Crystal record: CdAl2Se2Te2 (P1)

CdAl2Se2Te2 was derived from CdAl2Se2Te2 (C2; itself made from CdIn2Te4 by substitution) by rearranging the Al and Cd atoms into a pattern of space group P1.

Method
We optimised the atoms and lattice with plane-wave PBEsol in VASP. We then ran the hybrid HSE06@PBE (GPAW) on the result. For comparison we relaxed it with the machine-learned potential PET-OMAD-S.

Computing times, on virtual CPUs of a shared server
Method | k-points | One run
PBEsol (VASP) | 4×4×3 | not given
MS2 (GPAW) | 4×4×3 | 14 min on 8 CPUs
HSE06@PBE (GPAW) | 2×2×2 | 1.7 min on 4 CPUs
PET-OMAD-S | n/a | under 1 s on 1 CPU
One run is the wall time to compute the 14-atom cell from scratch, at fixed geometry with those k-points, plus any analysis of its bands, orbitals and charges, which differs between methods.

Spin-orbit coupling is left out of the properties listed below, though the crystal holds Te.

Structure
The crystal is triclinic (P1). Its primitive cell in extended XYZ format, in Å:
14
Lattice="-4.6353 3.4873 -4.1952 4.6719 -3.4358 -4.1939 -4.8826 -6.5524 -0.09" pbc="T T T"
Al -2.46 -3.202 -8.336
Al -3.477 0.073 -6.272
Al -4.812 -6.519 -8.383
Al -2.586 -3.128 -4.329
Cd -4.922 -6.448 -4.369
Cd -5.855 -3.249 -2.214
Se -0.109 -7.545 -4.109
Se -2.606 -0.718 -4.182
Se -4.821 -3.836 -4.541
Se 2.25 -4.176 -4.166
Te 1.19 -1.225 -6.356
Te -1.375 -4.215 -2.184
Te -1.027 -3.924 -6.276
Te -3.503 -7.357 -2.116

Properties
Method | Band gap (eV) | Formation energy (eV/atom) | Volume per atom (Å³) | Bulk modulus (GPa)
PBEsol | 0.44 | −0.538 | 28.40 | n/a
HSE06@PBE | 1.18 | n/a | n/a | n/a
PET-OMAD-S | n/a | −0.542 | 28.31 | 34

In PBEsol the gap is direct in this ordered cell; the valence edge is mainly Te p.

Stability
At 0 K, PET-OMAD-S finds no imaginary vibration at the zone centre. In PBEsol another ordering, of space group C2, lies 38 meV/atom lower.